Relaxed structures: La3Cu2Zn7

Films of La3Cu2Zn7 with (100) faces were cut to different thicknesses. Each has the bulk's composition, and bare surfaces. Indices refer to the conventional cell of the ordered crystal (C2/m). The in-plane lattice was held at the bulk's, and all atoms relaxed.

The (100) surface of La3Cu2Zn7 (C2/m), 4.4 Å film, relaxed in r2SCAN:
12
Lattice="5.4652 0 0 0 9.3001 0 0 0 16.0258" pbc="T T F"
La 2.733 4.065 6.453
Zn 1.362 1.173 6.947
Zn 4.103 1.173 6.947
Cu 0 8.352 6.868
Zn 0 5.884 6.995
Zn 0 3.047 8.013
La 2.733 7.697 8.013
Zn 0 0.21 9.031
Zn 1.362 4.921 9.079
Zn 4.103 4.921 9.079
Cu 0 7.042 9.157
La 2.733 2.029 9.573

The (100) surface of La3Cu2Zn7 (C2/m), 4.4 Å film, relaxed in PBEsol:
12
Lattice="5.395 0 0 0 9.2172 0 0 0 16.0258" pbc="T T F"
La 2.698 4.024 6.478
Zn 1.365 1.151 6.929
Zn 4.03 1.151 6.929
Cu 0 8.267 6.869
Zn 0 5.805 6.997
Zn 0 3.02 8.013
La 2.698 7.629 8.013
Zn 0 0.235 9.029
Zn 1.365 4.889 9.097
Zn 4.03 4.889 9.097
Cu 0 6.99 9.157
La 2.698 2.016 9.548

The (100) surface of La3Cu2Zn7 (C2/m), 8.8 Å film, relaxed in r2SCAN:
24
Lattice="5.4652 0 0 0 9.3001 0 0 0 20.4234" pbc="T T F"
La 2.733 4.171 6.42
Zn 1.305 1.218 6.759
Zn 4.16 1.218 6.759
Cu 0 8.303 6.864
Zn 0 5.868 7.284
Zn 0 3.264 7.805
La 2.733 7.718 8.095
Zn 0 0.254 8.933
Zn 1.397 4.975 9.347
Zn 4.069 4.975 9.347
La 2.733 2.006 9.388
Cu 0 7.11 9.55
Cu 2.733 6.681 10.873
La 0 2.485 11.035
Zn 1.336 8.817 11.076
Zn 4.129 8.817 11.076
Zn 2.733 4.238 11.49
La 0 6.074 12.328
Zn 2.733 1.227 12.619
Zn 2.733 7.923 13.139
Cu 2.733 5.488 13.56
Zn 1.428 3.274 13.664
Zn 4.037 3.274 13.664
La 0 0.321 14.003

The (100) surface of La3Cu2Zn7 (C2/m), 8.8 Å film, relaxed in PBEsol:
24
Lattice="5.395 0 0 0 9.2172 0 0 0 20.4234" pbc="T T F"
La 2.698 4.137 6.472
Zn 1.316 1.197 6.766
Zn 4.079 1.197 6.766
Cu 0 8.214 6.875
Zn 0 5.796 7.299
Zn 0 3.211 7.84
La 2.698 7.648 8.11
Zn 0 0.277 8.92
La 2.698 1.995 9.397
Zn 1.375 4.923 9.371
Zn 4.02 4.923 9.371
Cu 0 7.055 9.552
Cu 2.698 6.613 10.872
La 0 2.456 11.026
Zn 1.323 8.746 11.053
Zn 4.073 8.746 11.053
Zn 2.698 4.174 11.503
La 0 6.021 12.313
Zn 2.698 1.24 12.584
Zn 2.698 7.873 13.124
Cu 2.698 5.454 13.549
Zn 1.381 3.255 13.657
Zn 4.014 3.255 13.657
La 0 0.314 13.951

The (100) surface of La3Cu2Zn7 (C2/m), 13.2 Å film, relaxed in r2SCAN:
36
Lattice="5.4652 0 0 0 9.3001 0 0 0 24.8209" pbc="T T F"
La 2.733 4.268 6.412
Zn 1.305 1.314 6.681
Zn 4.16 1.314 6.681
Cu 0 8.378 6.768
Zn 0 5.96 7.294
Zn 0 3.36 7.799
La 2.733 7.758 8.044
Zn 0 0.311 8.832
La 2.733 2.105 9.301
Zn 1.408 5.056 9.386
Zn 4.057 5.056 9.386
Cu 0 7.172 9.581
Cu 2.733 6.691 10.938
La 0 2.52 10.977
Zn 1.388 8.857 10.966
Zn 4.078 8.857 10.966
Zn 2.733 4.259 11.658
Zn 2.733 1.444 12.41
La 0 6.094 12.41
Zn 2.733 7.93 13.163
La 0 0.368 13.844
Zn 1.388 3.331 13.855
Zn 4.078 3.331 13.855
Cu 2.733 5.498 13.883
Cu 0 5.016 15.24
Zn 1.408 7.133 15.435
Zn 4.057 7.133 15.435
La 2.733 0.783 15.52
Zn 0 2.577 15.989
La 2.733 4.431 16.777
Zn 0 8.829 17.022
Zn 0 6.229 17.527
Zn 1.305 1.574 18.14
Zn 4.16 1.574 18.14
Cu 0 3.811 18.053
La 2.733 7.92 18.409

The (100) surface of La3Cu2Zn7 (C2/m), 13.2 Å film, relaxed in PBEsol:
36
Lattice="5.395 0 0 0 9.2172 0 0 0 24.8209" pbc="T T F"
La 2.698 4.214 6.485
Zn 1.314 1.272 6.721
Zn 4.081 1.272 6.721
Cu 0 8.272 6.821
Zn 0 5.869 7.331
Zn 0 3.29 7.849
La 2.698 7.678 8.092
Zn 0 0.32 8.861
La 2.698 2.086 9.336
Zn 1.389 4.99 9.423
Zn 4.006 4.99 9.423
Cu 0 7.101 9.601
La 0 2.487 10.988
Cu 2.698 6.624 10.952
Zn 1.365 8.781 10.981
Zn 4.03 8.781 10.981
Zn 2.698 4.203 11.667
Zn 2.698 1.431 12.41
La 0 6.04 12.41
Zn 2.698 7.877 13.154
La 0 0.376 13.832
Zn 1.365 3.299 13.84
Zn 4.03 3.299 13.84
Cu 2.698 5.455 13.869
Cu 0 4.979 15.22
Zn 1.389 7.09 15.398
Zn 4.006 7.09 15.398
La 2.698 0.777 15.485
Zn 0 2.543 15.96
La 2.698 4.402 16.729
Zn 0 8.79 16.972
Zn 0 6.211 17.49
Cu 0 3.808 18
Zn 1.314 1.591 18.1
Zn 4.081 1.591 18.1
La 2.698 7.866 18.336
